Relaxed structures: NaRhSe2

One point defect at a time was put into NaRhSe2: Rh-on-Na antisite; Rh-on-Se antisite; Se-on-Rh antisite. The perfect cell has 28 atoms. Its lattice was held, and the atoms relaxed.

A neutral Rh-on-Na antisite in NaRhSe2 (R-3m), 28-atom cell, spin-polarized, relaxed in r2SCAN (VASP):
{"group": "R-3", "cell": {"a": 9.996, "c": 19.696}, "sites": [["Na", "18f", 0.0501, 0.8058, 0.6656], ["Rh", "3a", 0, 0, 0], ["Rh", "3b", 0, 0, 0.5], ["Rh", "18f", 0.0462, 0.8089, 0.1698], ["Se", "6c", 0, 0, 0.2351], ["Se", "18f", 0.0431, 0.8222, 0.8983], ["Se", "18f", 0.0446, 0.807, 0.4359]]}

A neutral Rh-on-Na antisite in NaRhSe2 (R-3m), 28-atom cell, spin-polarized, relaxed in PBEsol (GPAW):
{"group": "R-3", "cell": {"a": 9.992, "c": 19.567}, "sites": [["Na", "18f", 0.0505, 0.8043, 0.6652], ["Rh", "3a", 0, 0, 0], ["Rh", "3b", 0, 0, 0.5], ["Rh", "18f", 0.0453, 0.8081, 0.1712], ["Se", "6c", 0, 0, 0.2352], ["Se", "18f", 0.0417, 0.8267, 0.8976], ["Se", "18f", 0.0438, 0.806, 0.4377]]}

A neutral Rh-on-Se antisite in NaRhSe2 (R-3m), 28-atom cell, spin-polarized, relaxed in r2SCAN (VASP):
{"group": "R3", "cell": {"a": 9.996, "c": 19.696}, "sites": [["Na", "3a", 0, 0, 0.9992], ["Na", "9b", 0.0474, 0.8094, 0.6676], ["Na", "9b", 0.1454, 0.4295, 0.0007], ["Rh", "3a", 0, 0, 0.2216], ["Rh", "3a", 0, 0, 0.5005], ["Rh", "9b", 0.0478, 0.8099, 0.1659], ["Rh", "9b", 0.1429, 0.4284, 0.5005], ["Se", "3a", 0, 0, 0.7699], ["Se", "9b", 0.0479, 0.8086, 0.8981], ["Se", "9b", 0.0532, 0.816, 0.4349], ["Se", "9b", 0.1425, 0.4273, 0.2316], ["Se", "9b", 0.1441, 0.4297, 0.7703]]}

A neutral Rh-on-Se antisite in NaRhSe2 (R-3m), 28-atom cell, spin-polarized, relaxed in PBEsol (GPAW):
{"group": "R3", "cell": {"a": 9.992, "c": 19.567}, "sites": [["Na", "3a", 0, 0, 0.0001], ["Na", "9b", 0.0469, 0.809, 0.6672], ["Na", "9b", 0.1473, 0.4311, 0.9999], ["Rh", "3a", 0, 0, 0.2215], ["Rh", "3a", 0, 0, 0.5005], ["Rh", "9b", 0.0477, 0.8099, 0.1661], ["Rh", "9b", 0.1432, 0.4284, 0.5005], ["Se", "3a", 0, 0, 0.7715], ["Se", "9b", 0.0477, 0.8089, 0.8967], ["Se", "9b", 0.0526, 0.8154, 0.4366], ["Se", "9b", 0.1427, 0.4277, 0.2302], ["Se", "9b", 0.1434, 0.4291, 0.7717]]}

A neutral Se-on-Rh antisite in NaRhSe2 (R-3m), 28-atom cell, relaxed in r2SCAN (VASP):
{"group": "R-3", "cell": {"a": 9.996, "c": 19.696}, "sites": [["Na", "3b", 0, 0, 0.5], ["Na", "18f", 0.0562, 0.8194, 0.1632], ["Rh", "18f", 0.0454, 0.811, 0.6666], ["Se", "3a", 0, 0, 0], ["Se", "6c", 0, 0, 0.2688], ["Se", "18f", 0.0486, 0.8108, 0.3981], ["Se", "18f", 0.0525, 0.7968, 0.9325]]}

A neutral Se-on-Rh antisite in NaRhSe2 (R-3m), 28-atom cell, relaxed in PBEsol (GPAW):
{"group": "R-3", "cell": {"a": 9.992, "c": 19.567}, "sites": [["Na", "3b", 0, 0, 0.5], ["Na", "18f", 0.0549, 0.8173, 0.1632], ["Rh", "18f", 0.0461, 0.8112, 0.6668], ["Se", "3a", 0, 0, 0], ["Se", "6c", 0, 0, 0.2699], ["Se", "18f", 0.0491, 0.8111, 0.3965], ["Se", "18f", 0.0516, 0.7961, 0.9337]]}
